YIn2ScO6 (P1)

YIn2ScO6 was derived from Y3ScO6 (R-3) by replacing 66.7% of the Y by La in an ordered pattern, then replacing La by In.

Structure relaxed by PBEsol in our DFT code. Also run on that structure: the hybrid HSE06 (VASP). Relaxed separately: the machine-learned potential SevenNet-0.

Computing times, on virtual CPUs of a shared AMD EPYC server
Method | k-points | One run
PBEsol (our DFT code) | 3×3×3 | 54 s on 1 CPU
r2SCAN (our DFT code) | 3×3×3 | 48 s on 1 CPU
HSE06 (VASP) | 2×2×2 | not given
M08-HX (VASP) | 2×2×2 | not given
HSE06+BSE (VASP) | 3×3×3 | not given
SevenNet-0 | n/a | under 1 s on 1 CPU
One run is the wall time to compute the 20-atom cell from scratch, at fixed geometry with those k-points, plus any analysis of its bands, orbitals and charges, which differs between methods. The time of a method with +BSE in its name includes its semilocal bands and screening, but not the run whose gap it borrows.

The crystal is triclinic (P1). Its primitive cell in POSCAR format:
YIn2ScO6
1.0
4.6001 2.6567 3.5859
-4.617 2.6596 3.6057
-0.006 -5.2996 3.5835
O Sc In Y
12 2 4 2
Direct
0.8981 0.0419 0.6905
0.1008 0.9695 0.3102
0.6897 0.909 0.0382
0.3102 0.0948 0.9527
0.0413 0.6964 0.9104
0.9719 0.3122 0.1016
0.4165 0.5898 0.1932
0.5704 0.406 0.807
0.1903 0.4211 0.5929
0.805 0.5657 0.4164
0.5879 0.1892 0.4185
0.4227 0.8054 0.5706
0.9981 0.0053 0.0014
0.4983 0.4961 0.5004
0.2482 0.4301 0.9412
0.9404 0.2469 0.4345
0.4317 0.9419 0.2433
0.5656 0.0609 0.7467
0.7499 0.5664 0.0618
0.0632 0.7512 0.5684

Property | PBEsol | HSE06 | SevenNet-0
Band gap (eV) | 2.50 | 4.07 | n/a
Formation energy (eV/atom) | −2.599 | n/a | −2.569
Volume per atom (Å³) | 13.17 | n/a | 13.74
Mean static permittivity | 14.5 | n/a | n/a

In PBEsol the gap is indirect; the valence edge is mainly O p. M08-HX typically makes a semiconductor's gap 2.1 eV too wide. The hybrid M08-HX in the program VASP disagrees on the band gap, giving 6.95 eV. Excitons were added by the Bethe-Salpeter equation (HSE06+BSE, in VASP), on r2SCAN bands moved rigidly to the gap of HSE06. The equation's k-mesh and limited bands can put its refractive index 5% off, or 10% near the absorption edge. HSE06's gap is often 1 to 3 eV too narrow in a wide-gap crystal, and about 1 eV in a thin film, which puts the excitons too low by as much, and an index up to 15% too high. In HSE06+BSE, the mean refractive index at 589 nm is 2.13.

At 0 K, PBEsol finds no imaginary vibration at the zone centre.